EuPdIn4 (Cmcm)

The starting structure is Materials Project mp-22008.

VASP relaxed the atoms and the lattice in PBE+U, with PBE PAW potentials (Pd, In_d, Eu), a 520 eV cutoff, Gaussian smearing of 0.1 eV, U = 6 eV on Eu f and 6×4×2 k-points along the computed cell's own vectors. The spins are collinear and spin–orbit coupling is left out, so no moment has an orbital part. An atom's moment is the part within a sphere round it, so the atoms' moments needn't add up to the cell's. In a test, a search of spin orders like the one below ended with antiparallel spins for three in four known antiferromagnets, and with parallel ones for seven in eight ferromagnets.

Computing times, on virtual CPUs of a shared server
Method | k-points | Work | Runs | Total CPU time
PBE+U (VASP) | 6×4×2 | 1 cell of 24 atoms, relaxed | 9 | 72 h
A total includes any relaxation, mostly from another method's geometry, and further runs for band edges, spin states, other properties or references, whose cells and meshes can differ.

The PBE+U formation energy is against the pure elements, each relaxed by the same method, and has no fitted corrections. In a test on known compounds, such values lay typically 0.05 eV per atom from measured enthalpies, and over 0.18 in one case of ten. It doesn't show whether the crystal is stable against other compounds.

Net spin moment of the 24-atom cell: PBE+U gives 0.00 μB
Formation energy: PBE+U gives −0.469 eV/atom
Volume: PBE+U gives 25.07 Å³ per atom

In PBE+U the state given has antiparallel spins that cancel, and no gap or one of under 0.1 eV. Its spins started with sizes of 7 μB on Eu. The cell was doubled to hold this order. The crystal was first relaxed from a start with parallel spins, and two other patterns of signs were then tried at that geometry. The lower lay 2 meV per atom of Eu below the first state, so it was relaxed in its turn and is the one given. The first had parallel spins, with a net moment of 28.15 μB for this cell. So small a difference leaves the true order open. The relaxation kept the symmetry of the atoms and their starting spins. Any distortions of under 0.02 Å were then averaged out.

The crystal is orthorhombic (Cmcm). Its 24-atom cell in POSCAR format:
EuPdIn4
1.0
4.6508 0 0
0 0 7.4601
0 -17.3439 0
Pd In Eu
4 16 4
Direct
0 0.75 0.223
0.5 0.25 0.277
0.5 0.75 0.723
0 0.25 0.777
0.5 0 0
0.5 0.5 0
0.5 0.5475 0.1842
0 0.4525 0.3158
0 0.0475 0.3158
0.5 0.9525 0.1842
0 0.75 0.0676
0.5 0.25 0.4324
0 0 0.5
0 0.5 0.5
0 0.5475 0.6842
0.5 0.4525 0.8158
0.5 0.0475 0.8158
0 0.9525 0.6842
0.5 0.75 0.5676
0 0.25 0.9324
0 0.25 0.1237
0.5 0.75 0.3763
0.5 0.25 0.6237
0 0.75 0.8763

Spin moments in μB, in the same order of atoms:
PBE+U: 0.00 0.00 0.00 0.00 0.00 0.00 0.00 0.00 0.00 0.00 0.00 0.00 0.00 0.00 0.00 0.00 0.00 0.00 0.00 0.00 6.74 −6.74 −6.74 6.74

The measured lattice constant a is 4.548 Å (Hoffmann et al., 2000), while PBE+U gives 4.651 Å. The measured lattice constant c is 7.38 Å (Hoffmann et al., 2000), while PBE+U gives 7.460 Å. The measured lattice constant b is 17.032 Å (Hoffmann et al., 2000), while PBE+U gives 17.344 Å.